Relaxed structures: IrCo2Al3

In IrCo2Al3, a fraction x of the Al atoms was replaced by Ga. Every composition used one cell of 12 atoms with 6 of these sites, and the atoms and the lattice relaxed.

IrCo2Al3 (P4/mmm), spin-polarized, relaxed in HSE06 (doubtful):
{"group": "P4/mmm", "cell": {"a": 2.896, "c": 8.709}, "sites": [["Al", "1d", 0.5, 0.5, 0.5], ["Al", "2h", 0.5, 0.5, 0.1806], ["Co", "2g", 0, 0, 0.3381], ["Ir", "1a", 0, 0, 0]]}

IrCo2Al2Ga (I4/mmm), spin-polarized, relaxed in PBEsol:
{"group": "I4/mmm", "cell": {"a": 4.103, "c": 17.241}, "sites": [["Al", "2a", 0, 0, 0], ["Al", "2b", 0, 0, 0.5], ["Al", "4e", 0, 0, 0.3398], ["Co", "8g", 0, 0.5, 0.0803], ["Ga", "4e", 0, 0, 0.1576], ["Ir", "4d", 0, 0.5, 0.25]]}

IrCo2Al2Ga (I4/mmm), spin-polarized, relaxed in HSE06 (doubtful):
{"group": "I4/mmm", "cell": {"a": 4.103, "c": 17.604}, "sites": [["Al", "2a", 0, 0, 0], ["Al", "2b", 0, 0, 0.5], ["Al", "4e", 0, 0, 0.3395], ["Co", "8g", 0, 0.5, 0.081], ["Ga", "4e", 0, 0, 0.1577], ["Ir", "4d", 0, 0.5, 0.25]]}

IrCo2Al2Ga (I4/mmm), spin-polarized, relaxed in HSE03 (doubtful):
{"group": "I4/mmm", "cell": {"a": 4.107, "c": 17.633}, "sites": [["Al", "2a", 0, 0, 0], ["Al", "2b", 0, 0, 0.5], ["Al", "4e", 0, 0, 0.3393], ["Co", "8g", 0, 0.5, 0.0811], ["Ga", "4e", 0, 0, 0.1578], ["Ir", "4d", 0, 0.5, 0.25]]}

IrCo2AlGa2 (I4mm), spin-polarized, relaxed in PBEsol (doubtful: two programs disagree under PBEsol):
{"group": "I4mm", "cell": {"a": 4.118, "c": 17.224}, "sites": [["Al", "2a", 0, 0, 0.4103], ["Al", "2a", 0, 0, 0.7499], ["Co", "4b", 0, 0.5, 0.1696], ["Co", "4b", 0, 0.5, 0.33], ["Ga", "2a", 0, 0, 0.0914], ["Ga", "2a", 0, 0, 0.2509], ["Ga", "2a", 0, 0, 0.592], ["Ga", "2a", 0, 0, 0.9073], ["Ir", "4b", 0, 0.5, 0.4994]]}

IrCo2AlGa2 (I4mm), spin-polarized, relaxed in HSE06 (doubtful):
{"group": "I4mm", "cell": {"a": 4.134, "c": 17.827}, "sites": [["Al", "2a", 0, 0, 0.4121], ["Al", "2a", 0, 0, 0.7507], ["Co", "4b", 0, 0.5, 0.1673], ["Co", "4b", 0, 0.5, 0.3327], ["Ga", "2a", 0, 0, 0.0892], ["Ga", "2a", 0, 0, 0.2513], ["Ga", "2a", 0, 0, 0.5897], ["Ga", "2a", 0, 0, 0.9093], ["Ir", "4b", 0, 0.5, 0.4989]]}

IrCo2AlGa2 (I4mm), spin-polarized, relaxed in HSE03 (doubtful):
{"group": "I4mm", "cell": {"a": 4.137, "c": 17.829}, "sites": [["Al", "2a", 0, 0, 0.4121], ["Al", "2a", 0, 0, 0.7506], ["Co", "4b", 0, 0.5, 0.1674], ["Co", "4b", 0, 0.5, 0.3326], ["Ga", "2a", 0, 0, 0.0892], ["Ga", "2a", 0, 0, 0.2513], ["Ga", "2a", 0, 0, 0.5898], ["Ga", "2a", 0, 0, 0.9092], ["Ir", "4b", 0, 0.5, 0.4989]]}

Ir2Co4AlGa5 (I4/mmm), spin-polarized, relaxed in HSE06 (doubtful):
{"group": "I4/mmm", "cell": {"a": 4.138, "c": 17.85}, "sites": [["Al", "2a", 0, 0, 0], ["Co", "8g", 0, 0.5, 0.0825], ["Ga", "2b", 0, 0, 0.5], ["Ga", "4e", 0, 0, 0.1599], ["Ga", "4e", 0, 0, 0.3398], ["Ir", "4d", 0, 0.5, 0.25]]}

Ir2Co4AlGa5 (I4/mmm), spin-polarized, relaxed in HSE03 (doubtful):
{"group": "I4/mmm", "cell": {"a": 4.142, "c": 17.85}, "sites": [["Al", "2a", 0, 0, 0], ["Co", "8g", 0, 0.5, 0.0824], ["Ga", "2b", 0, 0, 0.5], ["Ga", "4e", 0, 0, 0.1598], ["Ga", "4e", 0, 0, 0.3398], ["Ir", "4d", 0, 0.5, 0.25]]}

IrCo2Ga3 (P4/mmm), spin-polarized, relaxed in r2SCAN (doubtful: two programs disagree under PBEsol):
{"group": "P4/mmm", "cell": {"a": 2.917, "c": 8.758}, "sites": [["Co", "2g", 0, 0, 0.3395], ["Ga", "1d", 0.5, 0.5, 0.5], ["Ga", "2h", 0.5, 0.5, 0.1831], ["Ir", "1a", 0, 0, 0]]}

IrCo2Ga3 (P4/mmm), spin-polarized, relaxed in HSE06 (doubtful):
{"group": "P4/mmm", "cell": {"a": 2.932, "c": 8.933}, "sites": [["Co", "2g", 0, 0, 0.3341], ["Ga", "1d", 0.5, 0.5, 0.5], ["Ga", "2h", 0.5, 0.5, 0.1788], ["Ir", "1a", 0, 0, 0]]}

IrCo2Ga3 (P4/mmm), spin-polarized, relaxed in HSE03 (doubtful):
{"group": "P4/mmm", "cell": {"a": 2.936, "c": 8.935}, "sites": [["Co", "2g", 0, 0, 0.3343], ["Ga", "1d", 0.5, 0.5, 0.5], ["Ga", "2h", 0.5, 0.5, 0.1788], ["Ir", "1a", 0, 0, 0]]}
